Orthorhombic CrMo2WPt4Pd4 from first principles

This crystal was modelled from MoPtPd (Imm2) by making a 2 + 2 superlattice of Mo and W (001) planes (on the ordered crystal's own axes), then replacing 50% of the W by Cr in an ordered pattern.

Structure relaxed by PBEsol in the program VASP. Also run on that structure: MS1 (VASP) and r2SCAN (GPAW). Relaxed separately: the machine-learned potential MACE-MPA-0.

Computing times, on virtual CPUs of a shared Intel Xeon server
Method | k-points | One run
PBEsol (VASP) | 11×8×2 | not given
MS1 (VASP) | 11×8×2 | not given
r2SCAN (GPAW) | 11×8×2 | 48 min on 8 CPUs
MACE-MPA-0 | n/a | under 1 s on 1 CPU
One run is the wall time to compute the 12-atom cell from scratch, at fixed geometry with those k-points, plus any analysis of its bands, orbitals and charges, which differs between methods.

MS1 is a meta-GGA “made simple”, with one fitted parameter. The density of states is a broadened average over interpolated bands, and can be 20% or more from the value at the Fermi level itself. The spins were started parallel, and another order may lie lower.

The crystal is orthorhombic (Pmm2). Its primitive cell in POSCAR format:
CrMo2WPt4Pd4
1.0
2.737 0 0
0 3.8853 0
0 0 16.368
Cr Mo W Pd Pt
1 2 1 4 4
Direct
0 0 0.9992
0 0 0.5005
0.5 0.5 0.7523
0.5 0.5 0.2482
0.5 0.5 0.0813
0.5 0.5 0.5836
0 0 0.332
0 0 0.8352
0 0 0.167
0 0 0.6701
0.5 0.5 0.4184
0.5 0.5 0.9205

Property | Method and value
Formation energy (eV/atom) | PBEsol gives −0.234, MACE-MPA-0 gives −0.223
Spin moment per atom (μB) | PBEsol gives 0.12, MS1 gives 0.20, r2SCAN gives 0.21
Volume per atom (Å³) | PBEsol gives 14.50, MACE-MPA-0 gives 15.26
Bulk modulus (GPa) | MACE-MPA-0 gives 232
Density of states within 0.4 eV of E_F (states/eV per atom) | PBEsol gives 0.72, MS1 gives 0.62, r2SCAN gives 0.66

It has no band gap in PBEsol.

At 0 K, MACE-MPA-0 finds no imaginary vibration in a supercell of 48 atoms.